Cubic NaBaSrO6Cl from first principles

NaBaSrO6Cl was derived from NaSr2O6I (Fm-3m) by replacing I by Cl, then replacing 50% of the Sr by Ba in an ordered pattern.

How was it computed?
We optimised the atoms and lattice with plane-wave PBEsol in VASP, keeping the symmetry. We then ran G0W0@PBE (VASP) on the result. For comparison we relaxed it with the machine-learned potential MACE-MPA-0.

Computing times, on virtual CPUs of a shared server
Method | k-points | One run
PBEsol (VASP) | 6×6×6 | not given
r2SCAN (GPAW) | 6×6×6 | 7 min on 2 CPUs
HSE06@PBE (GPAW) | 3×3×3 | 86 s on 2 CPUs
G0W0@PBE (VASP) | 3×3×3 | not given
MACE-MPA-0 | n/a | 1.1 s on 1 CPU
One run is the wall time to compute the 10-atom cell from scratch, at fixed geometry with those k-points, plus any analysis of its bands, orbitals and charges, which differs between methods.

The G0W0@PBE gap is rough, as its k-mesh is coarse.

What does the calculation predict?
Property | Method and value
Band gap (eV) | PBEsol gives 0.94, G0W0@PBE gives 3.29
Formation energy (eV/atom) | PBEsol gives −1.384, MACE-MPA-0 gives −1.160
Volume per atom (Å³) | PBEsol gives 12.30, MACE-MPA-0 gives 13.48
Bulk modulus (GPa) | PBEsol gives 98
Harmonic-mean electron mass (m_e) | PBEsol gives 0.519

In PBEsol the gap is direct; the valence edge is mainly O p; the conduction edge is mainly O p and Cl s. In Quantum ESPRESSO, PBEsol gives a band gap of 1.05 eV.

What is known of its stability?
At 0 K, PBEsol finds no imaginary vibration at the zone centre, though MACE-MPA-0 finds it unstable against strain. Its PBEsol energy of mixing from NaSr2O6Cl and NaBa2O6Cl in the Fm-3m structure is +13 meV/atom.

Where are the atoms?
data_NaBaSrO6Cl
_symmetry_space_group_name_H-M 'F-43m'
_symmetry_Int_Tables_number 216
_cell_length_a 7.895
_cell_length_b 7.895
_cell_length_c 7.895
_cell_angle_alpha 90
_cell_angle_beta 90
_cell_angle_gamma 90
loop_
_atom_site_label
_atom_site_fract_x
_atom_site_fract_y
_atom_site_fract_z
O1 0 0 0.214
Na1 0 0 0.5
Ba1 0.25 0.25 0.75
Sr1 0.25 0.25 0.25
Cl1 0 0 0